CoAu2CuSn4 (P2/m)

The starting structure is that of NiAuSn2 (P-3m1), with Ni replaced by equal parts of Co and Cu in one ordered arrangement.

Structure relaxed by r2SCAN in the program VASP. Relaxed separately: PBEsol (VASP) and the machine-learned potential SevenNet-l3i5.

Computing times, on virtual CPUs of a shared Intel Xeon server
Method | k-points | One run
r2SCAN (VASP) | 8×10×6 | not given
r2SCAN (GPAW) | 8×10×6 | 9 min on 8 CPUs
PBEsol (VASP) | 8×10×6 | not given
SevenNet-l3i5 | n/a | under 1 s on 1 CPU
One run is the wall time to compute the 8-atom cell from scratch, at fixed geometry with those k-points, plus any analysis of its bands, orbitals and charges, which differs between methods.

The properties listed below are for a state with no moment on Co. The density of states is a broadened average over interpolated bands, and can be 20% or more from the value at the Fermi level itself. The k-mesh alone can make changes of about 3% in the density of states, so its trend here is hardly resolved.

The crystal is monoclinic (P2/m). Its primitive cell in POSCAR format:
CoAu2CuSn4
1.0
-0.0287 0 -5.3032
0 -4.169 0
-7.1977 0 -0.0037
Co Cu Sn Au
1 1 4 2
Direct
0 0 0
0 0.5 0.5
0.2114 0.5 0.1563
0.7852 0 0.3267
0.2148 0 0.6733
0.7886 0.5 0.8437
0.5 0 0
0.5 0.5 0.5

Method | Formation energy (eV/atom) | Volume per atom (Å³) | Bulk modulus (GPa) | Density of states at E_F (states/eV per atom)
r2SCAN | −0.064 | 19.89 | n/a | 0.48
PBEsol | −0.169 | 19.52 | n/a | 0.51
SevenNet-l3i5 | −0.123 | 20.68 | 82 | n/a

It has no band gap in r2SCAN.

At 0 K, SevenNet-l3i5 finds no imaginary vibration in a supercell of 32 atoms.